Relaxed structures: SrH2

One point defect at a time was put into SrH2: H vacancy; Sr vacancy. The perfect cell has 24 atoms. Its lattice was held, and the atoms relaxed.

A neutral H vacancy in SrH2 (Fm-3m), 24-atom cell, spin-polarized, relaxed in r2SCAN (VASP):
{"group": "F-43m", "cell": {"a": 11.72}, "sites": [["H", "4a", 0, 0, 0], ["H", "4b", 0, 0, 0.5], ["H", "4c", 0.25, 0.25, 0.25], ["H", "24f", 0, 0, 0.2517], ["H", "24g", 0.0156, 0.25, 0.75], ["Sr", "16e", 0.119, 0.119, 0.619], ["Sr", "16e", 0.1237, 0.1237, 0.1237]]}

A neutral Sr vacancy in SrH2 (Fm-3m), 24-atom cell, relaxed in r2SCAN (VASP):
{"group": "Fm-3m", "cell": {"a": 11.72}, "sites": [["H", "32f", 0.1217, 0.1217, 0.3783], ["H", "32f", 0.1412, 0.1412, 0.1412], ["Sr", "4b", 0, 0, 0.5], ["Sr", "24d", 0, 0.25, 0.25]]}
